Computed properties of Cs2RbKCd4P4 (C2/m)

This crystal was derived from CsKCd2P2 (P-3m1) by replacing 50% of the K by Rb in an ordered pattern.

Structure relaxed by HSE06 in the program VASP. Also run on that structure: rSCAN (Quantum ESPRESSO). Relaxed separately: r2SCAN (VASP) and the machine-learned potential PET-OMat-S.

Computing times, on virtual CPUs of a shared AMD EPYC server
Method | k-points | One run
HSE06 (VASP) | 3×3×3 | not given
r2SCAN (VASP) | 6×6×6 | not given
rSCAN (Quantum ESPRESSO) | 6×6×6 | 6.9 min on 16 CPUs
MS-PBEl (VASP) | 6×6×6 | not given
N12-SX (VASP) | 3×3×3 | not given
PET-OMat-S | n/a | under 1 s on 1 CPU
One run is the wall time to compute the 12-atom cell from scratch, at fixed geometry with those k-points, plus any analysis of its bands, orbitals and charges, which differs between methods. Semilocal runs correct the energies, forces and stresses of HSE06 (VASP) for a coarse k-mesh, and a single run's time leaves them out.

The formation energy's elemental references include orthorhombic P. The HSE06 k-mesh is coarse, which can put its gap about 0.1 eV off.

Band gap (eV): HSE06 gives 0.95, r2SCAN gives 0.67, rSCAN gives 0.48
Formation energy (eV/atom): HSE06 gives −0.373, r2SCAN gives −0.453, PET-OMat-S gives −0.332
Volume per atom (Å³): HSE06 gives 31.19, r2SCAN gives 30.91, PET-OMat-S gives 31.92
Bulk modulus (GPa): PET-OMat-S gives 26
Harmonic-mean electron mass (m_e): r2SCAN gives 0.081
Harmonic-mean hole mass (m_e): r2SCAN gives 0.14

In HSE06 the gap is direct in this ordered cell; the valence edge is mainly P p; the conduction edge is mainly P s and Cd s.

At 0 K, PET-OMat-S finds no imaginary vibration in a supercell of 24 atoms.

{"space_group": "C2/m (No. 12)", "abc_angstrom": [23.34, 4.427, 7.669], "angles": [90, 109.14, 90], "sites": [["P", "4i", 0.1201, 0, 0.453], ["P", "4i", 0.3825, 0, 0.0486], ["Rb", "2d", 0, 0.5, 0.5], ["K", "2a", 0, 0, 0], ["Cd", "4i", 0.1178, 0, 0.7851], ["Cd", "4i", 0.6179, 0, 0.2844], ["Cs", "4i", 0.2501, 0, 0.2501]]}